Computed properties of Sn2GeSi (P-6m2)

The starting structure is that of Ge (P6_3/mmc), with 1/2 of the Ge replaced by Sn and 1/4 of the Ge replaced by Si in one ordered arrangement.

Method
r2SCAN: meta-GGA DFT (VASP), gave the structure
HSE06: hybrid DFT (VASP), at the r2SCAN geometry
PBEsol: plane-wave DFT (VASP), relaxed for itself
PET-OMAD-S: machine-learned potential, relaxed for itself

Computing times, on virtual CPUs of a shared Intel Xeon server
Method | k-points | One run
r2SCAN (VASP) | 9×9×3 | 5.4 min on 2 CPUs
PBEsol (VASP) | 9×9×3 | 2.2 min on 1 CPU
MS2 (VASP) | 9×9×3 | 3.4 min on 1 CPU
mBEEF (VASP) | 9×9×3 | 3.5 min on 2 CPUs
HSE06 (VASP) | 5×5×2 | 14 min on 16 CPUs
PET-OMAD-S | n/a | under 1 s on 1 CPU
One run is the wall time to compute the 8-atom cell from scratch, at fixed geometry with those k-points, plus any analysis of its bands, orbitals and charges, which differs between methods.

The density of states is a broadened average over interpolated bands, and can be 20% or more from the value at the Fermi level itself.

Structure
data_Sn2GeSi
_symmetry_space_group_name_H-M 'P-6m2'
_symmetry_Int_Tables_number 187
_cell_length_a 4.279
_cell_length_b 4.279
_cell_length_c 14.086
_cell_angle_alpha 90
_cell_angle_beta 90
_cell_angle_gamma 120
loop_
_atom_site_label
_atom_site_fract_x
_atom_site_fract_y
_atom_site_fract_z
Si1 0.6667 0.3333 0.4156
Ge1 0 0 0.1659
Sn1 0 0 0.3536
Sn2 0.3333 0.6667 0.1013

Properties
Property | Method and value
Band gap (eV) | r2SCAN gives 0.08, HSE06 gives 0.43, PBEsol gives 0.00
Formation energy (eV/atom) | r2SCAN gives 0.087, PBEsol gives 0.081, PET-OMAD-S gives 0.078
Volume per atom (Å³) | r2SCAN gives 27.92, PBEsol gives 27.69, PET-OMAD-S gives 27.67
Bulk modulus (GPa) | PET-OMAD-S gives 53
Density of states at E_F (states/eV per atom) | PBEsol gives 0.04

The r2SCAN gap is so narrow that the bands may be crossed or inverted.

Stability
At 0 K, PET-OMAD-S finds no imaginary vibration in a supercell of 32 atoms. In r2SCAN it is unstable against its elements.